Computed properties of TaCrC2 (Pmm2)

This crystal was modelled from WCrC2 (Pmm2; itself made from WN by substitution) by replacing W by Ta.

Method
Quantum ESPRESSO relaxed the cell in PBEsol, with GBRV 1.5 ultrasoft PBEsol pseudopotentials, cutoffs of 50 Ry for the orbitals and 400 Ry for the density, and Gaussian smearing of 0.1 eV. A copy was also relaxed with the machine-learned potential SevenNet-0.

Computing times, on virtual CPUs of a shared server
Method | k-points | One run
PBEsol (Quantum ESPRESSO) | 13×14×8 | 93 s on 2 CPUs
LAK (VASP) | 13×14×8 | not given
SevenNet-0 | n/a | under 1 s on 1 CPU
One run is the wall time to compute the 4-atom cell from scratch, at fixed geometry with those k-points, plus any analysis of its bands, orbitals and charges, which differs between methods.

The properties listed below are for a state with no moment on Cr. The formation energy's elemental references include diamond-cubic C. The plasma energy is the unscreened one, from the bands' slopes on the Fermi surface, which was sampled on a fine grid of its own, and not on the k-mesh. It is not the plasmon's energy, which is shifted by transitions between bands. Among metals that have been measured, Drude fits to optical data mostly come within 10% of such values for simple and noble metals. They are up to about 40% lower for transition metals and their compounds, and lower still for strongly correlated ones. The mean over directions is a root mean square. Spin-orbit coupling can matter with Ta: in tests on metals with 5d elements, it lowered the plasma energy by 5% typically and 17% at most. The product ρλ of resistivity and mean free path follows from the Fermi surface alone, which was sampled on a fine grid of its own, and not on the k-mesh. It assumes one mean free path λ for all electrons, and gives neither ρ nor λ by itself. The smaller it is, the less resistivity a thin film's or wire's surfaces add. As a guide to real films it is rough: among metals that have been measured, fits to resistivity against thickness match it for some, and are larger for most, at times tenfold. The mean over directions is a harmonic one. Spin-orbit coupling can matter with Ta: in tests on W and Pt, it raised ρλ by 10 to 25%.

Structure
{"space_group": "Pmm2 (No. 25)", "abc_angstrom": [2.755, 2.886, 4.903], "angles": [90, 90, 90], "sites": [["C", "1b", 0, 0.5, 0.1896], ["C", "1a", 0, 0, 0.6439], ["Cr", "1d", 0.5, 0.5, 0.4995], ["Ta", "1c", 0.5, 0, 0.0003]]}

Properties
Property | PBEsol | SevenNet-0
Formation energy (eV/atom) | −0.064 | −0.042
Volume per atom (Å³) | 9.75 | 9.97
Drude plasma energy (mean over directions), in eV | 4.37 | n/a
Resistivity times mean free path, ρλ (mean over directions), in 10⁻¹⁶ Ω m² | 8.4 | n/a

It has no band gap in PBEsol, and the states at the Fermi level are mainly Cr d and Ta d.

Stability
At 0 K, SevenNet-0 finds no imaginary vibration in a supercell of 32 atoms.